Crystal record: Ba3RhNbO7 (I4mm)

The starting structure is that of Sr3Ir2O7 (C2/m), with Sr replaced by Ba and Ir replaced by equal parts of Rh and Nb in one ordered arrangement.

We optimised the atoms and lattice with plane-wave PBEsol in VASP, keeping the symmetry. For comparison we relaxed it with the machine-learned potential MACE-MPA-0.

Computing times, on virtual CPUs of a shared server
Method | k-points | One run
PBEsol (VASP) | 7×7×7 | 3 min on 4 CPUs
MACE-MPA-0 | n/a | under 1 s on 1 CPU
One run is the wall time to compute the 12-atom cell from scratch, at fixed geometry with those k-points, plus any analysis of its bands, orbitals and charges, which differs between methods.

The density of states is a broadened average over interpolated bands, and can be 20% or more from the value at the Fermi level itself. The orbitals' densities at the program's own Fermi level add up to more than the PBEsol density of states. Two such values in three are over 10% too low, and some by half. The k-mesh alone can make changes of about 3% in the density of states, so its trend here is hardly resolved.

Property | PBEsol | MACE-MPA-0
Formation energy (eV/atom) | −2.491 | −2.476
Volume per atom (Å³) | 14.67 | 15.60
Density of states within 0.4 eV of E_F (states/eV per atom) | 0.22 | n/a

It has no band gap in PBEsol, and the states at the Fermi level are mainly Rh d and O p.

At 0 K, MACE-MPA-0 finds it unstable, with imaginary vibration at the zone centre (down to 67i cm⁻¹).

data_Ba3RhNbO7
_symmetry_space_group_name_H-M 'I4mm'
_symmetry_Int_Tables_number 107
_cell_length_a 4.064
_cell_length_b 4.064
_cell_length_c 21.313
_cell_angle_alpha 90
_cell_angle_beta 90
_cell_angle_gamma 90
loop_
_atom_site_label
_atom_site_fract_x
_atom_site_fract_y
_atom_site_fract_z
O1 0 0 0.8066
O2 0 0 0.1868
O3 0 0 0.0027
O4 0 0.5 0.409
O5 0 0.5 0.0956
Nb1 0 0 0.093
Rh1 0 0 0.9004
Ba1 0 0 0.4916
Ba2 0 0 0.3217
Ba3 0 0 0.688